Relaxed structures: Sb4Te3

In Sb4Te3, one Sb atom in 24 (site 4 of 4) was replaced by As, Sn or Pb. All runs used one cell of 42 atoms, in which the atoms and the lattice relaxed.

Sb4Te3 (C2/m), relaxed in BEEF-vdW (VASP):
{"group": "C2/m", "cell": {"a": 7.581, "b": 4.377, "c": 29.215, "beta": 94.75}, "sites": [["Sb", "4i", 0.032, 0, 0.0973], ["Sb", "4i", 0.0379, 0.5, 0.6116], ["Sb", "4i", 0.1821, 0.5, 0.0442], ["Sb", "4i", 0.2492, 0, 0.7493], ["Te", "4i", 0.1013, 0.5, 0.808], ["Te", "4i", 0.1062, 0, 0.3194], ["Te", "4i", 0.1862, 0, 0.5532]]}

Sb4Te3 (C2/m), relaxed in HSE06+D3(BJ) (our DFT code):
{"group": "C2/m", "cell": {"a": 7.31, "b": 4.244, "c": 27.057, "beta": 95.04}, "sites": [["Sb", "4i", 0.0318, 0, 0.0973], ["Sb", "4i", 0.0364, 0.5, 0.6104], ["Sb", "4i", 0.1795, 0.5, 0.0411], ["Sb", "4i", 0.2491, 0, 0.7534], ["Te", "4i", 0.1042, 0.5, 0.8157], ["Te", "4i", 0.1067, 0, 0.318], ["Te", "4i", 0.182, 0, 0.5483]]}

Sb4Te3 (C2/m), relaxed in LDA (CP2K):
{"group": "C2/m", "cell": {"a": 7.442, "b": 4.29, "c": 27.19, "beta": 94.85}, "sites": [["Sb", "4i", 0.032, 0, 0.0975], ["Sb", "4i", 0.0369, 0.5, 0.6098], ["Sb", "4i", 0.1829, 0.5, 0.0416], ["Sb", "4i", 0.2497, 0, 0.7528], ["Te", "4i", 0.1016, 0.5, 0.8154], ["Te", "4i", 0.1065, 0, 0.3186], ["Te", "4i", 0.1851, 0, 0.5475]]}

As substituting for Sb (site 4 of 4) in Sb4Te3 (C2/m), 1 in 24, relaxed in r2SCAN+D3(BJ) (our DFT code) (doubtful):
42
Lattice="-0.0015 -7.4301 0.0095 -6.4339 -3.7164 -0.0095 2.0858 -1.2042 -28.0242" pbc="T T T"
Sb -4.342 -7.401 -26.826
Sb -0.054 -7.398 -26.816
Sb -2.199 -3.686 -26.825
Sb -2.204 -8.636 -25.297
Sb -4.352 -4.921 -25.306
Sb -0.06 -4.916 -25.297
Te -4.323 -9.889 -22.735
Te -2.178 -6.174 -22.735
Te -0.033 -2.458 -22.72
Sb -4.307 -7.421 -21.029
Sb -0.036 -7.391 -21.022
Sb -2.196 -3.705 -21.032
Te -2.153 -8.665 -19.071
Te -4.362 -4.951 -19.076
Te -0.04 -4.893 -19.067
Sb -4.326 -9.888 -17.216
Sb -2.18 -6.171 -17.216
As -0.033 -2.458 -17.027
Te -4.452 -7.338 -15.552
Te -2.071 -3.622 -15.553
Te -0.045 -7.541 -15.544
Te -2.177 -8.651 -12.587
Te -0.013 -4.968 -12.588
Te -4.283 -4.936 -12.598
Sb -4.31 -9.897 -10.896
Sb -2.164 -6.181 -10.896
Sb -0.019 -2.466 -10.912
Te -4.315 -7.417 -8.935
Te -0.02 -7.427 -8.925
Te -2.157 -3.701 -8.934
Sb -2.168 -8.656 -6.965
Sb -4.311 -4.942 -6.974
Sb -0.022 -4.942 -6.965
Te -4.316 -9.893 -5.268
Te -2.171 -6.178 -5.268
Te -0.026 -2.462 -5.27
Sb -4.295 -7.428 -2.692
Sb -0.008 -7.428 -2.683
Sb -2.15 -3.711 -2.692
Sb -2.158 -8.662 -1.161
Sb -4.301 -4.947 -1.174
Sb -0.013 -4.947 -1.164

As substituting for Sb (site 4 of 4) in Sb4Te3 (C2/m), 1 in 24, relaxed in rVV10 (our DFT code):
42
Lattice="0.0031 -7.6086 0.0094 -6.5908 -3.8016 -0.0094 2.1392 -1.235 -28.1353" pbc="T T T"
Sb -4.438 -7.58 -26.903
Sb -0.044 -7.58 -26.892
Sb -2.244 -3.777 -26.901
Sb -4.452 -5.04 -25.358
Sb -2.249 -8.844 -25.349
Sb -0.054 -5.037 -25.349
Te -4.422 -10.125 -22.815
Te -2.226 -6.321 -22.815
Te -0.03 -2.518 -22.802
Sb -4.411 -7.596 -21.088
Sb -0.033 -7.569 -21.081
Sb -2.248 -3.792 -21.09
Te -2.196 -8.874 -19.086
Te -4.468 -5.07 -19.091
Te -0.036 -5.008 -19.082
Sb -4.425 -10.124 -17.184
Sb -2.228 -6.319 -17.184
As -0.029 -2.519 -17.011
Te -0.039 -7.709 -15.491
Te -4.542 -7.52 -15.5
Te -2.13 -3.717 -15.501
Te -4.386 -5.049 -12.759
Te -2.231 -8.854 -12.748
Te -0.013 -5.089 -12.749
Sb -4.413 -10.131 -11.033
Sb -2.217 -6.326 -11.033
Sb -0.021 -2.523 -11.044
Te -4.421 -7.59 -9.027
Te -0.018 -7.606 -9.018
Te -2.208 -3.786 -9.027
Sb -2.215 -8.863 -7.018
Sb -4.414 -5.058 -7.026
Sb -0.019 -5.06 -7.017
Te -4.419 -10.127 -5.299
Te -2.223 -6.323 -5.299
Te -0.027 -2.52 -5.301
Sb -4.397 -7.604 -2.755
Sb -2.2 -3.799 -2.755
Sb -0.003 -7.607 -2.746
Sb -2.209 -8.867 -1.2
Sb -4.407 -5.062 -1.212
Sb -0.013 -5.065 -1.203

As substituting for Sb (site 4 of 4) in Sb4Te3 (C2/m), 1 in 24, relaxed in BEEF-vdW (VASP):
42
Lattice="0.0021 -7.5583 0.0065 -6.5467 -3.7773 -0.0065 2.1454 -1.2386 -29.1245" pbc="T T T"
Sb -4.395 -7.538 -27.817
Sb -0.031 -7.538 -27.811
Sb -2.216 -3.76 -27.817
Sb -2.216 -8.797 -26.262
Sb -4.404 -5.017 -26.269
Sb -0.037 -5.014 -26.262
Te -4.382 -10.065 -23.507
Te -2.201 -6.287 -23.507
Te -0.02 -2.508 -23.501
Sb -4.367 -7.555 -21.787
Sb -0.02 -7.525 -21.783
Sb -2.222 -3.776 -21.789
Te -2.188 -8.813 -19.787
Te -4.409 -5.033 -19.789
Te -0.025 -5.002 -19.783
Sb -4.387 -10.063 -17.894
Sb -2.205 -6.283 -17.894
As -0.022 -2.506 -17.642
Te -0.028 -7.68 -16.179
Te -4.514 -7.47 -16.183
Te -2.091 -3.691 -16.185
Te -2.2 -8.806 -13.043
Te -0.004 -5.052 -13.043
Te -4.355 -5.026 -13.05
Sb -4.373 -10.071 -11.332
Sb -2.191 -6.292 -11.332
Sb -0.01 -2.513 -11.344
Te -0.009 -7.559 -9.316
Te -4.38 -7.547 -9.323
Te -2.187 -3.769 -9.323
Sb -2.194 -8.809 -7.314
Sb -4.377 -5.03 -7.32
Sb -0.012 -5.031 -7.314
Te -4.379 -10.067 -5.6
Te -2.198 -6.288 -5.6
Te -0.017 -2.509 -5.601
Sb -4.365 -7.556 -2.829
Sb -0.002 -7.557 -2.823
Sb -2.184 -3.776 -2.83
Sb -2.188 -8.813 -1.273
Sb -4.372 -5.033 -1.282
Sb -0.007 -5.034 -1.275

As substituting for Sb (site 4 of 4) in Sb4Te3 (C2/m), 1 in 24, relaxed in HSE06+D3(BJ) (our DFT code):
42
Lattice="0.0013 -7.3138 0 -6.3346 -3.6558 0 2.1142 -1.2206 -26.9489" pbc="T T T"
Sb -4.222 -7.313 -25.815
Sb 0 -7.313 -25.813
Sb -2.112 -3.656 -25.813
Sb -2.108 -8.534 -24.297
Sb -4.224 -4.877 -24.297
Sb 0.002 -4.873 -24.297
Te -4.222 -9.751 -21.94
Te -2.11 -6.094 -21.94
Te 0.001 -2.438 -21.923
Sb -4.199 -7.326 -20.248
Sb 0.005 -7.293 -20.248
Sb -2.127 -3.67 -20.248
Te -2.058 -8.562 -18.316
Te -4.269 -4.905 -18.317
Te 0.003 -4.821 -18.317
Sb -4.22 -9.751 -16.494
Sb -2.11 -6.096 -16.494
As 0.002 -2.439 -16.345
Te 0.005 -7.443 -14.855
Te -4.327 -7.253 -14.854
Te -1.997 -3.595 -14.855
Te -2.138 -8.517 -12.225
Te -4.196 -4.86 -12.224
Te 0.001 -4.906 -12.224
Sb 0 -2.438 -10.555
Sb -4.222 -9.751 -10.534
Sb -2.11 -6.094 -10.534
Te -4.231 -7.308 -8.602
Te 0.002 -7.325 -8.602
Te -2.101 -3.651 -8.602
Sb -2.114 -8.53 -6.667
Sb -4.222 -4.873 -6.666
Sb 0 -4.877 -6.666
Te -4.22 -9.752 -4.98
Te -2.109 -6.095 -4.98
Te 0.002 -2.439 -4.985
Sb -4.221 -7.313 -2.618
Sb 0.002 -7.316 -2.618
Sb -2.109 -3.656 -2.618
Sb -2.109 -8.533 -1.098
Sb -4.22 -4.876 -1.1
Sb 0.003 -4.878 -1.1

As substituting for Sb (site 4 of 4) in Sb4Te3 (C2/m), 1 in 24, relaxed in LDA (CP2K):
42
Lattice="0.0047 -7.4127 0.0125 -6.4219 -3.7022 -0.0126 2.0618 -1.1903 -27.035" pbc="T T T"
Sb -4.341 -7.374 -25.896
Sb -0.059 -7.374 -25.881
Sb -2.204 -3.669 -25.893
Sb -2.212 -8.603 -24.364
Sb -4.36 -4.897 -24.377
Sb -0.073 -4.893 -24.364
Te -4.322 -9.855 -22.012
Te -2.182 -6.149 -22.012
Te -0.043 -2.445 -21.986
Sb -4.309 -7.392 -20.299
Sb -0.047 -7.359 -20.29
Sb -2.211 -3.687 -20.303
Te -2.136 -8.647 -18.356
Te -4.389 -4.939 -18.365
Te -0.051 -4.847 -18.352
Sb -4.327 -9.853 -16.506
Sb -2.187 -6.146 -16.506
As -0.045 -2.444 -16.444
Te -0.055 -7.506 -14.868
Te -4.449 -7.311 -14.881
Te -2.088 -3.607 -14.881
Te -2.179 -8.622 -12.279
Te -0.017 -4.96 -12.283
Te -4.274 -4.913 -12.296
Sb -4.306 -9.865 -10.584
Sb -2.166 -6.159 -10.584
Sb -0.026 -2.455 -10.604
Te -4.312 -7.39 -8.647
Te -0.023 -7.407 -8.635
Te -2.158 -3.684 -8.647
Sb -2.163 -8.631 -6.701
Sb -4.307 -4.923 -6.712
Sb -0.024 -4.926 -6.699
Te -4.313 -9.861 -5.002
Te -2.173 -6.154 -5.002
Te -0.035 -2.45 -5.003
Sb -4.283 -7.407 -2.635
Sb -0.001 -7.411 -2.623
Sb -2.143 -3.701 -2.636
Sb -2.155 -8.636 -1.103
Sb -4.298 -4.928 -1.118
Sb -0.016 -4.932 -1.106

Sn substituting for Sb (site 4 of 4) in Sb4Te3 (C2/m), 1 in 24, relaxed in r2SCAN+D3(BJ) (our DFT code):
42
Lattice="0.0178 -7.4234 0.0055 -6.4378 -3.6963 -0.0055 2.1176 -1.2226 -28.0119" pbc="T T T"
Sb -4.293 -7.406 -26.812
Sb 0 -7.42 -26.8
Sb -2.152 -3.693 -26.806
Sb -2.155 -8.64 -25.274
Sb -4.311 -4.927 -25.283
Sb -0.011 -4.933 -25.278
Te -4.285 -9.887 -22.783
Te -2.139 -6.172 -22.783
Te -0.002 -2.47 -22.799
Sb -4.291 -7.407 -21.06
Sb 0.006 -7.414 -21.056
Sb -2.155 -3.701 -21.062
Te -4.292 -4.922 -19.155
Te -2.168 -8.632 -19.147
Te -0.006 -4.952 -19.15
Sn -0.017 -2.461 -17.179
Sb -4.295 -9.871 -17.094
Sb -2.159 -6.171 -17.094
Te -4.281 -7.412 -15.444
Te -0.017 -7.38 -15.438
Te -2.195 -3.698 -15.443
Te -2.123 -8.658 -12.573
Te -4.293 -4.943 -12.581
Te 0.012 -4.94 -12.576
Sb -4.282 -9.881 -10.89
Sb -2.144 -6.177 -10.89
Sb 0 -2.471 -10.892
Te -4.288 -7.408 -8.91
Te 0 -7.415 -8.901
Te -2.156 -3.695 -8.907
Sb -2.15 -8.643 -6.958
Sb -4.307 -4.924 -6.957
Sb -0.011 -4.938 -6.952
Te -4.306 -9.876 -5.251
Te -2.16 -6.159 -5.251
Te -0.021 -2.459 -5.246
Sb -4.289 -7.408 -2.698
Sb 0.007 -7.418 -2.687
Sb -2.15 -3.7 -2.693
Sb -2.153 -8.641 -1.164
Sb -4.308 -4.932 -1.171
Sb -0.005 -4.933 -1.165

Sn substituting for Sb (site 4 of 4) in Sb4Te3 (C2/m), 1 in 24, relaxed in rVV10 (our DFT code):
42
Lattice="0.0239 -7.6008 0.0051 -6.5944 -3.7797 -0.0052 2.1737 -1.255 -28.2467" pbc="T T T"
Sb -4.386 -7.584 -27.017
Sb 0.013 -7.6 -27.008
Sb -2.196 -3.784 -27.013
Sb -2.195 -8.848 -25.456
Sb -0.004 -5.053 -25.461
Sb -4.411 -5.044 -25.467
Te -4.379 -10.123 -22.959
Te -2.183 -6.32 -22.959
Te 0.004 -2.532 -22.971
Sb -4.391 -7.581 -21.214
Sb 0.012 -7.592 -21.207
Sb -2.204 -3.788 -21.212
Te -2.215 -8.837 -19.265
Te 0.001 -5.076 -19.267
Te -4.388 -5.036 -19.272
Sn -0.013 -2.522 -17.24
Sb -4.392 -10.105 -17.149
Sb -2.205 -6.318 -17.149
Te -4.371 -7.592 -15.472
Te -0.008 -7.548 -15.469
Te -2.252 -3.792 -15.474
Te -2.165 -8.866 -12.76
Te -4.398 -5.06 -12.768
Te 0.017 -5.056 -12.763
Sb -4.38 -10.114 -11.051
Sb -2.191 -6.324 -11.051
Sb 0.002 -2.53 -11.06
Te -4.387 -7.583 -9.023
Te 0.005 -7.589 -9.014
Te -2.21 -3.783 -9.02
Sb -2.196 -8.848 -7.033
Sb -0.006 -5.058 -7.031
Sb -4.407 -5.039 -7.036
Te -4.407 -10.107 -5.305
Te -2.211 -6.304 -5.305
Te -0.021 -2.517 -5.301
Sb -4.394 -7.579 -2.773
Sb 0.01 -7.593 -2.762
Sb -2.204 -3.785 -2.768
Sb -2.205 -8.843 -1.217
Sb -4.417 -5.043 -1.222
Sb -0.007 -5.047 -1.217

Sn substituting for Sb (site 4 of 4) in Sb4Te3 (C2/m), 1 in 24, relaxed in BEEF-vdW (VASP):
42
Lattice="0.0066 -7.5595 0.018 -6.55 -3.7741 -0.0181 2.0707 -1.1955 -29.2096" pbc="T T T"
Sb -4.419 -7.523 -27.875
Sb -0.047 -7.529 -27.853
Sb -2.234 -3.746 -27.871
Sb -2.255 -8.772 -26.309
Sb -4.446 -4.993 -26.323
Sb -0.074 -4.991 -26.305
Te -0.046 -2.492 -23.656
Te -4.409 -10.048 -23.64
Te -2.228 -6.269 -23.64
Sb -4.432 -7.516 -21.898
Sb -0.064 -7.519 -21.877
Sb -2.251 -3.737 -21.895
Te -2.257 -8.771 -19.957
Te -4.41 -4.991 -19.971
Te -0.058 -5.023 -19.953
Sn -0.071 -2.478 -17.887
Sb -4.433 -10.032 -17.808
Sb -2.253 -6.256 -17.808
Te -4.369 -7.552 -16.134
Te -0.071 -7.434 -16.122
Te -2.329 -3.773 -16.14
Te -2.193 -8.808 -13.063
Te -4.402 -5.027 -13.082
Te -0.022 -5.012 -13.064
Sb -4.395 -10.055 -11.366
Sb -2.214 -6.278 -11.366
Sb -0.032 -2.5 -11.362
Te -4.402 -7.533 -9.332
Te -0.039 -7.527 -9.314
Te -2.232 -3.755 -9.332
Sb -4.412 -5.007 -7.354
Sb -2.226 -8.789 -7.334
Sb -0.044 -5.013 -7.336
Te -4.423 -10.039 -5.616
Te -2.242 -6.261 -5.616
Te -0.06 -2.484 -5.615
Sb -4.411 -7.528 -2.839
Sb -0.042 -7.531 -2.819
Sb -2.23 -3.75 -2.837
Sb -2.249 -8.776 -1.271
Sb -4.437 -4.996 -1.291
Sb -0.067 -4.997 -1.273

Sn substituting for Sb (site 4 of 4) in Sb4Te3 (C2/m), 1 in 24, relaxed in HSE06+D3(BJ) (our DFT code):
42
Lattice="0.0066 -7.292 -0.0011 -6.3184 -3.6403 0.0011 2.1167 -1.222 -27.0962" pbc="T T T"
Sb -4.198 -7.294 -25.971
Sb 0.017 -7.297 -25.973
Sb -2.094 -3.65 -25.972
Sb -2.089 -8.511 -24.439
Sb -4.203 -4.863 -24.438
Sb 0.012 -4.865 -24.439
Te -4.193 -9.725 -22.114
Te -2.09 -6.082 -22.114
Te 0.014 -2.438 -22.123
Sb -4.196 -7.295 -20.394
Sb 0.019 -7.299 -20.397
Sb -2.092 -3.651 -20.395
Te -2.104 -8.503 -18.509
Te -4.189 -4.854 -18.508
Te 0.012 -4.881 -18.509
Sn 0.009 -2.435 -16.566
Sb -4.198 -9.722 -16.49
Sb -2.095 -6.079 -16.49
Te -4.175 -7.307 -14.83
Te 0.011 -7.264 -14.831
Te -2.125 -3.662 -14.83
Te -2.086 -8.513 -12.261
Te -4.216 -4.865 -12.26
Te 0.008 -4.853 -12.262
Sb -4.204 -9.72 -10.577
Sb -2.1 -6.076 -10.577
Sb 0.005 -2.432 -10.578
Te -4.205 -7.29 -8.616
Te 0.007 -7.289 -8.617
Te -2.106 -3.646 -8.616
Sb -2.102 -8.504 -6.698
Sb -4.214 -4.856 -6.695
Sb 0.001 -4.859 -6.696
Te -4.209 -9.717 -4.992
Te -2.105 -6.073 -4.992
Te -0.001 -2.429 -4.988
Sb -4.208 -7.288 -2.642
Sb 0.005 -7.29 -2.643
Sb -2.106 -3.644 -2.642
Sb -2.101 -8.504 -1.112
Sb -4.214 -4.857 -1.111
Sb 0.002 -4.859 -1.112

Sn substituting for Sb (site 4 of 4) in Sb4Te3 (C2/m), 1 in 24, relaxed in LDA (CP2K):
42
Lattice="0.0179 -7.4109 0.0039 -6.427 -3.69 -0.0039 2.1235 -1.226 -27.0962" pbc="T T T"
Sb -4.29 -7.391 -25.962
Sb 0.005 -7.4 -25.961
Sb -2.152 -3.695 -25.964
Sb -2.146 -8.629 -24.439
Sb -4.302 -4.917 -24.437
Sb -0.011 -4.927 -24.433
Te -4.274 -9.868 -22.109
Te -2.137 -6.166 -22.109
Te -0.003 -2.465 -22.111
Sb -4.28 -7.397 -20.387
Sb 0.004 -7.4 -20.383
Sb -2.153 -3.694 -20.387
Te -2.153 -8.624 -18.493
Te -4.285 -4.916 -18.493
Te -0.003 -4.943 -18.489
Sb -4.285 -9.861 -16.487
Sb -2.148 -6.16 -16.487
Sn -0.01 -2.461 -16.536
Te -4.286 -7.393 -14.817
Te -0.004 -7.388 -14.822
Te -2.168 -3.693 -14.826
Te -2.11 -8.649 -12.279
Te -4.285 -4.934 -12.283
Te 0.012 -4.933 -12.279
Sb -4.272 -9.87 -10.586
Sb -2.134 -6.166 -10.586
Sb 0.001 -2.468 -10.595
Te -4.276 -7.399 -8.627
Te 0.007 -7.4 -8.626
Te -2.151 -3.697 -8.63
Sb -2.14 -8.632 -6.701
Sb -4.291 -4.923 -6.703
Sb -0.001 -4.934 -6.7
Te -4.288 -9.86 -4.996
Te -2.151 -6.157 -4.996
Te -0.014 -2.459 -4.993
Sb -4.274 -7.4 -2.645
Sb 0.015 -7.408 -2.646
Sb -2.14 -3.699 -2.65
Sb -2.133 -8.636 -1.123
Sb -4.29 -4.922 -1.126
Sb -0.001 -4.934 -1.122

Pb substituting for Sb (site 4 of 4) in Sb4Te3 (C2/m), 1 in 24, relaxed in r2SCAN+D3(BJ) (our DFT code) (doubtful):
42
Lattice="0.0126 -7.4245 0.0152 -6.4361 -3.7013 -0.0152 2.0541 -1.1859 -28.2944" pbc="T T T"
Sb -4.328 -7.391 -27.073
Sb -0.033 -7.398 -27.058
Sb -2.187 -3.682 -27.073
Sb -2.204 -8.617 -25.533
Sb -4.361 -4.901 -25.548
Sb -0.065 -4.906 -25.533
Te -4.311 -9.873 -23.022
Te -2.17 -6.164 -23.022
Te -0.029 -2.456 -23.045
Sb -4.342 -7.383 -21.301
Sb -0.039 -7.404 -21.284
Sb -2.184 -3.674 -21.299
Te -2.21 -8.613 -19.397
Te -0.042 -4.951 -19.398
Te -4.311 -4.898 -19.413
Sb -4.333 -9.859 -17.272
Sb -2.193 -6.152 -17.272
Pb -0.052 -2.442 -17.331
Te -4.216 -7.456 -15.593
Te -0.054 -7.238 -15.584
Te -2.336 -3.744 -15.599
Te -4.331 -4.946 -12.66
Te -2.128 -8.661 -12.645
Te -0.011 -4.909 -12.645
Sb -4.308 -9.874 -10.972
Sb -2.167 -6.166 -10.972
Sb -0.026 -2.457 -10.953
Te -4.311 -7.4 -8.979
Te -0.026 -7.39 -8.965
Te -2.19 -3.692 -8.98
Sb -2.178 -8.632 -7.023
Sb -4.332 -4.917 -7.041
Sb -0.036 -4.923 -7.026
Te -4.337 -9.858 -5.321
Te -2.196 -6.149 -5.321
Te -0.055 -2.441 -5.318
Sb -4.318 -7.397 -2.721
Sb -0.025 -7.403 -2.706
Sb -2.179 -3.687 -2.722
Sb -2.195 -8.622 -1.18
Sb -4.35 -4.907 -1.2
Sb -0.054 -4.912 -1.184

Pb substituting for Sb (site 4 of 4) in Sb4Te3 (C2/m), 1 in 24, relaxed in rVV10 (our DFT code):
42
Lattice="0.0228 -7.6043 0.0079 -6.5969 -3.7824 -0.0079 2.1569 -1.2453 -28.3491" pbc="T T T"
Sb -4.399 -7.582 -27.12
Sb 0.005 -7.594 -27.112
Sb -2.209 -3.785 -27.12
Sb -2.21 -8.845 -25.563
Sb -4.426 -5.036 -25.572
Sb -0.02 -5.049 -25.564
Te -4.385 -10.12 -23.057
Te -2.194 -6.324 -23.057
Te -0.003 -2.528 -23.074
Sb -4.413 -7.574 -21.314
Sb 0 -7.601 -21.304
Sb -2.206 -3.778 -21.312
Te -2.234 -8.832 -19.373
Te -0.01 -5.09 -19.373
Te -4.385 -5.024 -19.381
Pb -0.022 -2.518 -17.292
Sb -4.405 -10.108 -17.209
Sb -2.214 -6.314 -17.209
Te -4.315 -7.63 -15.51
Te -0.017 -7.463 -15.509
Te -2.333 -3.831 -15.517
Te -2.154 -8.878 -12.775
Te -4.423 -5.07 -12.784
Te 0.011 -5.034 -12.777
Sb -4.389 -10.116 -11.072
Sb -2.2 -6.323 -11.072
Sb -0.007 -2.526 -11.064
Te -4.392 -7.586 -9.038
Te 0.001 -7.577 -9.029
Te -2.226 -3.79 -9.037
Sb -4.417 -5.039 -7.056
Sb -2.205 -8.848 -7.048
Sb -0.013 -5.055 -7.048
Te -4.414 -10.103 -5.322
Te -2.223 -6.308 -5.322
Te -0.032 -2.512 -5.319
Sb -4.403 -7.579 -2.782
Sb 0.001 -7.592 -2.775
Sb -2.213 -3.783 -2.783
Sb -2.214 -8.843 -1.226
Sb -4.431 -5.035 -1.237
Sb -0.024 -5.045 -1.229

Pb substituting for Sb (site 4 of 4) in Sb4Te3 (C2/m), 1 in 24, relaxed in BEEF-vdW (VASP):
42
Lattice="0.0068 -7.569 0.0182 -6.5584 -3.7786 -0.0182 2.0753 -1.1982 -29.3013" pbc="T T T"
Sb -4.421 -7.535 -27.971
Sb -0.046 -7.539 -27.952
Sb -2.236 -3.751 -27.971
Sb -2.257 -8.784 -26.407
Sb -4.45 -4.997 -26.425
Sb -0.074 -5 -26.407
Te -0.038 -2.5 -23.768
Te -4.405 -10.065 -23.745
Te -2.221 -6.282 -23.745
Sb -4.438 -7.524 -22.008
Sb -0.055 -7.543 -21.988
Sb -2.237 -3.742 -22.006
Te -2.261 -8.781 -20.078
Te -4.4 -4.996 -20.096
Te -0.05 -5.043 -20.078
Sb -4.432 -10.049 -17.869
Sb -2.249 -6.268 -17.869
Pb -0.066 -2.483 -17.948
Te -4.292 -7.609 -16.177
Te -0.067 -7.357 -16.164
Te -2.404 -3.825 -16.182
Te -2.189 -8.823 -13.058
Te -4.419 -5.037 -13.075
Te -0.024 -5.006 -13.057
Sb -4.402 -10.067 -11.364
Sb -2.218 -6.285 -11.364
Sb -0.034 -2.502 -11.353
Te -4.406 -7.543 -9.33
Te -0.041 -7.53 -9.312
Te -2.241 -3.76 -9.33
Sb -4.421 -5.012 -7.354
Sb -2.232 -8.798 -7.334
Sb -0.047 -5.017 -7.336
Te -4.432 -10.05 -5.619
Te -2.247 -6.267 -5.619
Te -0.063 -2.485 -5.617
Sb -4.421 -7.534 -2.84
Sb -0.047 -7.538 -2.822
Sb -2.238 -3.751 -2.841
Sb -2.256 -8.784 -1.276
Sb -4.448 -4.998 -1.296
Sb -0.073 -5.001 -1.278

Pb substituting for Sb (site 4 of 4) in Sb4Te3 (C2/m), 1 in 24, relaxed in HSE06+D3(BJ) (our DFT code):
42
Lattice="0.0045 -7.3063 -0.0004 -6.3297 -3.6492 0.0004 2.1164 -1.2219 -27.1299" pbc="T T T"
Sb -4.207 -7.309 -26.014
Sb 0.015 -7.313 -26.014
Sb -2.097 -3.658 -26.014
Sb -2.097 -8.528 -24.486
Sb -4.209 -4.873 -24.485
Sb 0.012 -4.876 -24.486
Te -4.207 -9.744 -22.159
Te -2.099 -6.092 -22.159
Te 0.01 -2.44 -22.182
Sb 0.012 -7.322 -20.451
Sb -2.091 -3.651 -20.45
Sb -4.219 -7.302 -20.45
Te -2.138 -8.504 -18.575
Te 0.008 -4.918 -18.576
Te -4.175 -4.849 -18.575
Pb 0.006 -2.438 -16.579
Sb -4.212 -9.74 -16.5
Sb -2.104 -6.089 -16.5
Te -4.116 -7.362 -14.821
Te 0.006 -7.195 -14.823
Te -2.204 -3.709 -14.823
Te -2.072 -8.542 -12.244
Te -4.246 -4.887 -12.243
Te 0.006 -4.837 -12.244
Sb -4.213 -9.74 -10.572
Sb -2.105 -6.089 -10.572
Sb 0.003 -2.436 -10.547
Te -4.206 -7.31 -8.607
Te 0.005 -7.294 -8.608
Te -2.119 -3.658 -8.608
Sb -2.105 -8.523 -6.692
Sb -4.222 -4.868 -6.691
Sb 0.001 -4.867 -6.692
Te -4.217 -9.737 -4.992
Te -2.109 -6.086 -4.992
Te -0.001 -2.434 -4.987
Sb -4.221 -7.301 -2.649
Sb 0.001 -7.302 -2.65
Sb -2.114 -3.651 -2.649
Sb -2.11 -8.52 -1.123
Sb -4.226 -4.865 -1.122
Sb -0.003 -4.866 -1.122

Pb substituting for Sb (site 4 of 4) in Sb4Te3 (C2/m), 1 in 24, relaxed in LDA (CP2K):
42
Lattice="0.0173 -7.42 0.0031 -6.4346 -3.695 -0.0031 2.1309 -1.2302 -27.0917" pbc="T T T"
Sb -4.294 -7.401 -25.968
Sb 0.007 -7.411 -25.968
Sb -2.153 -3.7 -25.971
Sb -2.146 -8.641 -24.447
Sb -4.303 -4.924 -24.446
Sb -0.008 -4.937 -24.443
Te -4.275 -9.882 -22.118
Te -2.136 -6.177 -22.118
Te 0 -2.47 -22.131
Sb -4.292 -7.402 -20.406
Sb 0.008 -7.422 -20.4
Sb -2.142 -3.696 -20.403
Te -2.17 -8.627 -18.517
Te 0.001 -4.972 -18.515
Te -4.267 -4.915 -18.518
Sb -4.287 -9.876 -16.473
Sb -2.147 -6.17 -16.473
Pb -0.008 -2.466 -16.524
Te -4.236 -7.434 -14.79
Te -0.001 -7.34 -14.795
Te -2.217 -3.729 -14.798
Te -2.097 -8.669 -12.262
Te -4.306 -4.952 -12.264
Te 0.014 -4.92 -12.261
Sb -4.276 -9.882 -10.575
Sb -2.136 -6.175 -10.575
Sb 0.002 -2.471 -10.568
Te -4.274 -7.412 -8.613
Te 0.009 -7.403 -8.612
Te -2.158 -3.706 -8.615
Sb -2.141 -8.644 -6.69
Sb -4.295 -4.93 -6.692
Sb 0 -4.94 -6.689
Te -4.292 -9.873 -4.988
Te -2.152 -6.167 -4.988
Te -0.011 -2.464 -4.984
Sb -2.142 -3.705 -2.651
Sb -4.28 -7.409 -2.646
Sb 0.015 -7.417 -2.648
Sb -2.133 -8.649 -1.129
Sb -4.294 -4.929 -1.129
Sb 0 -4.942 -1.126
